HfV2Si6 (C222)

This crystal was built from HfMo2Si6 (C222; itself made from TiMo2Si6 by substitution) by replacing Mo by V.

Method
The geometry is from r2SCAN (VASP, 500 eV cutoff) under symmetry constraints. Values from PBEsol (GPAW) and the machine-learned potential PET-OMAD-S follow a separate relaxation.

Computing times, on virtual CPUs of a shared Intel Xeon server
Method | k-points | One run
r2SCAN (VASP) | 8×8×5 | not given
PBEsol (GPAW) | 8×8×5 | 2.9 min on 2 CPUs
LAK (VASP) | 8×8×5 | not given
PET-OMAD-S | n/a | under 1 s on 1 CPU
One run is the wall time to compute the 9-atom cell from scratch, at fixed geometry with those k-points, plus any analysis of its bands, orbitals and charges, which differs between methods.

The density of states is a broadened average over interpolated bands, and can be 20% or more from the value at the Fermi level itself.

Structure
Orthorhombic, C222 (No. 21), with a = 4.728 Å, b = 8.078 Å, c = 6.465 Å
Si 4h (0, 0.158, 1/2), 8l (0.238, 0.086, 0.157)
V 4k (1/4, 3/4, 0.169)
Hf 2c (0, 1/2, 1/2)

Stability
At 0 K, PET-OMAD-S finds no imaginary vibration in a supercell of 72 atoms.

Properties
Property | r2SCAN | PBEsol | PET-OMAD-S
Formation energy (eV/atom) | −0.405 | −0.537 | −0.540
Volume per atom (Å³) | 13.72 | 13.70 | 13.62
Bulk modulus (GPa) | n/a | n/a | 160
Density of states at E_F (states/eV per atom) | 0.28 | 0.31 | n/a

It has no band gap in r2SCAN, and the states at the Fermi level are mainly V d.